Relaxed structures: Hf2Zr3VN6

One point defect at a time was put into Hf2Zr3VN6: Zr vacancy (site 1 of 3); Hf-on-Zr antisite (site 1 of 3); Hf-on-Zr antisite (site 2 of 3). The perfect cell has 36 atoms. Its lattice was held, and the atoms relaxed.

Hf2Zr3VN6 (C2), relaxed in PBEsol:
{"group": "C2", "cell": {"a": 5.481, "b": 9.512, "c": 5.457, "beta": 109.26}, "sites": [["Hf", "2a", 0, 0.4187, 0], ["Hf", "2b", 0, 0.9159, 0.5], ["N", "4c", 0.2454, 0.5782, 0.2547], ["N", "4c", 0.2463, 0.4188, 0.7457], ["N", "4c", 0.2474, 0.7524, 0.7478], ["V", "2b", 0, 0.5909, 0.5], ["Zr", "2a", 0, 0.0841, 0], ["Zr", "2a", 0, 0.7443, 0], ["Zr", "2b", 0, 0.2473, 0.5]]}

A neutral Zr vacancy (site 1 of 3) in Hf2Zr3VN6 (C2), 36-atom cell, spin-polarized, relaxed in PBEsol:
35
Lattice="0.9271 -4.7558 5.1537 0.9271 4.7558 5.1537 -7.2939 0 5.132" pbc="T T T"
Hf -0.836 -0.829 2.549
N -0.019 -2.361 3.815
N -2.747 -0.768 3.842
N 0.051 0.777 3.84
Zr -1.813 -2.422 5.146
Zr -1.813 0.759 5.146
Hf -4.572 -0.837 5.262
N -0.899 -4.008 6.447
N -6.402 -0.712 6.39
N -0.896 2.386 6.447
N -3.607 -2.361 6.478
N -0.88 -0.768 6.451
N -3.678 0.777 6.453
V -2.752 -3.897 7.695
Zr 0.016 -2.385 7.684
Hf -2.79 -0.829 7.744
V -5.46 0.762 7.712
V 0.053 0.858 7.752
Zr -2.716 2.371 7.763
N -4.472 -4.05 9.024
N -1.804 -2.37 8.999
N 0.922 -0.789 8.987
N -4.518 -0.712 9.034
N -1.801 0.748 8.999
N -4.563 2.404 9.004
Zr -6.366 -3.91 10.169
Zr -3.671 -2.422 10.218
Hf -6.349 -0.837 10.163
Hf -0.886 -0.742 10.3
Zr -3.627 0.845 10.41
Zr -6.322 2.334 10.36
N -5.43 -2.352 11.575
N -2.695 -0.789 11.613
N -5.521 0.705 11.554
Hf -4.533 -0.708 12.866
